Relaxed structures: InGa2As3

In InGa2As3, every In atom was replaced by Al or Sb. Each began in the structure of InGa2As3, and the atoms and the lattice relaxed within its symmetry.

InGa2As3 (P3m1), relaxed in LDA (GPAW):
{"group": "P3m1", "cell": {"a": 4.071, "c": 10.006}, "sites": [["As", "1a", 0, 0, 0.4052], ["As", "1b", "1/3", "2/3", 0.7631], ["As", "1c", "2/3", "1/3", 0.0833], ["Ga", "1b", "1/3", "2/3", 0.0061], ["Ga", "1c", "2/3", "1/3", 0.3274], ["In", "1a", 0, 0, 0.6649]]}

InGa2As3 (P3m1), relaxed in rSCAN (VASP):
{"group": "P3m1", "cell": {"a": 4.114, "c": 10.103}, "sites": [["As", "1a", 0, 0, 0.404], ["As", "1b", "1/3", "2/3", 0.764], ["As", "1c", "2/3", "1/3", 0.0833], ["Ga", "1b", "1/3", "2/3", 0.0064], ["Ga", "1c", "2/3", "1/3", 0.3271], ["In", "1a", 0, 0, 0.6651]]}

SbGa2As3 (P3m1), unstable to distortion according to a learned potential, relaxed in PBEsol (VASP):
{"group": "P3m1", "cell": {"a": 3.995, "c": 11.27}, "sites": [["As", "1a", 0, 0, 0.3796], ["As", "1b", "1/3", "2/3", 0.793], ["As", "1c", "2/3", "1/3", 0.0855], ["Ga", "1b", "1/3", "2/3", 0.0181], ["Ga", "1c", "2/3", "1/3", 0.3093], ["Sb", "1a", 0, 0, 0.6645]]}

SbGa2As3 (P3m1), unstable to distortion according to a learned potential, relaxed in LDA (GPAW):
{"group": "P3m1", "cell": {"a": 3.97, "c": 11.155}, "sites": [["As", "1a", 0, 0, 0.3813], ["As", "1b", "1/3", "2/3", 0.7918], ["As", "1c", "2/3", "1/3", 0.0859], ["Ga", "1b", "1/3", "2/3", 0.0174], ["Ga", "1c", "2/3", "1/3", 0.3099], ["Sb", "1a", 0, 0, 0.6637]]}

SbGa2As3 (P3m1), unstable to distortion according to a learned potential, relaxed in rSCAN (VASP):
{"group": "P3m1", "cell": {"a": 4.002, "c": 11.542}, "sites": [["As", "1a", 0, 0, 0.3727], ["As", "1b", "1/3", "2/3", 0.7966], ["As", "1c", "2/3", "1/3", 0.0832], ["Ga", "1b", "1/3", "2/3", 0.0196], ["Ga", "1c", "2/3", "1/3", 0.3057], ["Sb", "1a", 0, 0, 0.6722]]}
